Crystal record: HfTi3Se8 (Cm)

This crystal was built from HfTi3O8 (Cm; itself made from TiO2 by substitution) by replacing O by Se.

Structure relaxed by PBEsol in a DFT program. Relaxed separately: the machine-learned potential SevenNet-l3i5.

Computing times, on virtual CPUs of a shared Intel Xeon (Granite Rapids) server
Method | k-points | One run
PBEsol | 6×6×3 | 2.1 min on 2 CPUs
r2SCAN+D3(BJ) | 6×6×3 | 8.2 min on 2 CPUs
SevenNet-l3i5 | n/a | under 1 s on 1 CPU
One run is the wall time to compute the 12-atom cell from scratch, at fixed geometry with those k-points, plus any analysis of its bands, orbitals and charges, which differs between methods.

The cell's proportions changed by 26% as it relaxed.

{"space_group": "Cm (No. 8)", "abc_angstrom": [11.591, 5.092, 10.232], "angles": [90, 115.82, 90], "sites": [["Se", "2a", 0.5099, 0, 0.023], ["Se", "2a", 0.7649, 0, 0.892], ["Se", "2a", 0.9916, 0, 0.2421], ["Se", "2a", 0.2413, 0, 0.6139], ["Se", "2a", 0.4965, 0, 0.5084], ["Se", "2a", 0.7593, 0, 0.3789], ["Se", "2a", 0.0005, 0, 0.749], ["Se", "2a", 0.2445, 0, 0.1231], ["Ti", "2a", 0.0053, 0, 0.9842], ["Ti", "2a", 0.7448, 0, 0.1285], ["Ti", "2a", 0.9959, 0, 0.4765], ["Hf", "2a", 0.7455, 0, 0.6303]]}

Hf has 6 Se at 2.55 to 2.66 Å; Ti has 6 Se at 2.38 to 2.77 Å.

Property | Method and value
Formation energy (eV/atom) | PBEsol gives −0.988, SevenNet-l3i5 gives −1.010
Volume per atom (Å³) | PBEsol gives 22.65, SevenNet-l3i5 gives 24.28

It has no band gap in PBEsol.

At 0 K, PBEsol finds a vibration that is very soft or unstable.